Ni3Ag3Sn2 (R-3m)

The starting structure is that of Ni3Sn (Fm-3m), with half of the Ni replaced by Ag in one ordered arrangement.

We optimised the atoms and lattice with plane-wave r2SCAN in our DFT code, keeping the symmetry. We then ran the hybrid HSE06 (our DFT code) on the result. For comparison we relaxed it with PBEsol (our DFT code) and the machine-learned potential MACE-MPA-0.

Computing times, on virtual CPUs of a shared AMD EPYC server
Method | k-points | One run
r2SCAN (our DFT code) | 11×11×11 | 1.9 min on 1 CPU
r2SCAN (VASP) | 11×11×11 | not given
PBEsol (our DFT code) | 11×11×11 | 85 s on 1 CPU
SCAN+rVV10 (VASP) | 11×11×11 | not given
r2SCAN+rVV10 (our DFT code) | 11×11×11 | 2 min on 2 CPUs
HSE06 (our DFT code) | 10×10×10 | 92 s on 16 CPUs
MACE-MPA-0 | n/a | under 1 s on 1 CPU
One run is the wall time to compute the 8-atom cell from scratch, at fixed geometry with those k-points, plus any analysis of its bands, orbitals and charges, which differs between methods.

The properties listed below are for a state with no moment on Ni. HSE06 tends to make a metal's bands too wide and its moments too large, so a GGA is often nearer to measurement. The density of states is a broadened average over interpolated bands, and can be 20% or more from the value at the Fermi level itself.

The crystal is trigonal, R-3m (No. 166, hexagonal axes), with a = 4.348 Å, c = 23.474 Å. Its sites are Ni 3b (0, 0, 1/2), 6c (0, 0, 0.1126); Ag 3a (0, 0, 0), 6c (0, 0, 0.3831); Sn 6c (0, 0, 0.2220).

Property | r2SCAN | HSE06 | PBEsol | MACE-MPA-0
Formation energy (eV/atom) | 0.046 | n/a | −0.028 | −0.014
Volume per atom (Å³) | 16.01 | n/a | 15.48 | 16.58
Bulk modulus (GPa) | n/a | n/a | n/a | 73
Density of states at E_F (states/eV per atom) | 0.40 | 0.30 | 0.42 | n/a

It has no band gap in r2SCAN. It has none in HSE06 either.

At 0 K, MACE-MPA-0 finds a vibration that is very soft or unstable. In r2SCAN it is unstable against its elements.